Relaxed structures: Si3N4

In Si3N4, one Si atom in 12 was replaced by V or Ga. All runs used one cell of 28 atoms, in which the atoms and the lattice relaxed.

V substituting for Si in Si3N4 (I-43d), 1 in 12, spin-polarized, relaxed in PBE (VASP):
{"group": "P-4", "cell": {"a": 6.521, "c": 6.558}, "sites": [["N", "4h", 0.0311, 0.7183, 0.5968], ["N", "4h", 0.0317, 0.7682, 0.1674], ["N", "4h", 0.219, 0.4669, 0.9083], ["N", "4h", 0.2857, 0.4665, 0.3453], ["Si", "1d", 0.5, 0.5, 0.5], ["Si", "2g", 0, 0.5, 0.7535], ["Si", "4h", 0.1274, 0.2529, 0.3803], ["Si", "4h", 0.2516, 0.6202, 0.1279], ["V", "1a", 0, 0, 0]]}

Ga substituting for Si in Si3N4 (I-43d), 1 in 12, spin-polarized, relaxed in PBE (VASP):
{"group": "P-4", "cell": {"a": 6.515, "c": 6.579}, "sites": [["Ga", "1a", 0, 0, 0], ["N", "4h", 0.0308, 0.7189, 0.5984], ["N", "4h", 0.0324, 0.7623, 0.1691], ["N", "4h", 0.2204, 0.4649, 0.908], ["N", "4h", 0.2862, 0.4644, 0.3462], ["Si", "1d", 0.5, 0.5, 0.5], ["Si", "2g", 0, 0.5, 0.7549], ["Si", "4h", 0.1244, 0.2523, 0.3793], ["Si", "4h", 0.2491, 0.6174, 0.1294]]}
